Relaxed structures: MnFePtNi

Biaxial strain was applied to MnFePtNi in the (001) plane. Positive strain is tensile. Indices refer to the conventional cell of the ordered crystal (Pmmm). On the tetragonal axes of the simpler crystal in which Mn and Fe aren't told apart, (001) is of the type {100}. The atoms and the rest of the lattice relaxed, so that the only stress is the imposed one.

MnFePtNi (Pmmm), +0.5% biaxial strain in the (001) plane, spin-polarized, relaxed in PBE (VASP):
{"group": "Pmmm", "cell": {"a": 3.676, "b": 3.768, "c": 3.797}, "sites": [["Fe", "1a", 0, 0, 0], ["Mn", "1g", 0, 0.5, 0.5], ["Ni", "1d", 0.5, 0, 0.5], ["Pt", "1f", 0.5, 0.5, 0]]}

MnFePtNi (Pmmm), +1% biaxial strain in the (001) plane, spin-polarized, relaxed in PBE (VASP):
{"group": "Pmmm", "cell": {"a": 3.695, "b": 3.744, "c": 3.816}, "sites": [["Fe", "1a", 0, 0, 0], ["Mn", "1g", 0, 0.5, 0.5], ["Ni", "1d", 0.5, 0, 0.5], ["Pt", "1f", 0.5, 0.5, 0]]}

MnFePtNi (Pmmm), +1.5% biaxial strain in the (001) plane, spin-polarized, relaxed in PBE (VASP):
{"group": "Pmmm", "cell": {"a": 3.713, "b": 3.719, "c": 3.835}, "sites": [["Fe", "1a", 0, 0, 0], ["Mn", "1g", 0, 0.5, 0.5], ["Ni", "1d", 0.5, 0, 0.5], ["Pt", "1f", 0.5, 0.5, 0]]}

MnFePtNi (Pmmm), +1.5% biaxial strain in the (001) plane, other dimensions held, spin-polarized, relaxed in PBE (VASP):
{"group": "Pmmm", "cell": {"a": 3.713, "b": 3.791, "c": 3.835}, "sites": [["Fe", "1a", 0, 0, 0], ["Mn", "1g", 0, 0.5, 0.5], ["Ni", "1d", 0.5, 0, 0.5], ["Pt", "1f", 0.5, 0.5, 0]]}
